Crystal record: Mg3Pd2Zn (Cmmm)

Mg3Pd2Zn was modelled from Mg3Au2Zn (Cmmm) by replacing Au by Pd.

The geometry is from r2SCAN (VASP, 500 eV cutoff) under symmetry constraints. Values from the machine-learned potential PET-OMAD-S follow a separate relaxation.

Computing times, on virtual CPUs of a shared Intel Xeon server
Method | k-points | One run
r2SCAN (VASP) | 9×9×11 | not given
r2SCAN (GPAW) | 9×9×11 | 13 min on 8 CPUs
TM (VASP) | 9×9×11 | not given
PET-OMAD-S | n/a | under 1 s on 1 CPU
One run is the wall time to compute the 6-atom cell from scratch, at fixed geometry with those k-points, plus any analysis of its bands, orbitals and charges, which differs between methods.

The density of states is a broadened average over interpolated bands, and can be 20% or more from the value at the Fermi level itself.

The crystal is orthorhombic (Cmmm). Its primitive cell in extended XYZ format, in Å:
6
Lattice="-6.682 2.2154 0 6.682 2.2154 0 0 0 -3.2692" pbc="T T T"
Mg 0 0 0
Mg -2.312 2.215 0
Mg 2.312 2.215 0
Zn 0 2.215 -1.635
Pd -4.525 2.215 -1.635
Pd 4.525 2.215 -1.635

At 0 K, PET-OMAD-S finds no imaginary vibration in a supercell of 24 atoms.

Property | r2SCAN | PET-OMAD-S
Formation energy (eV/atom) | −0.533 | −0.511
Volume per atom (Å³) | 16.13 | 15.98
Bulk modulus (GPa) | n/a | 82
Density of states at E_F (states/eV per atom) | 0.31 | n/a

It has no band gap in r2SCAN.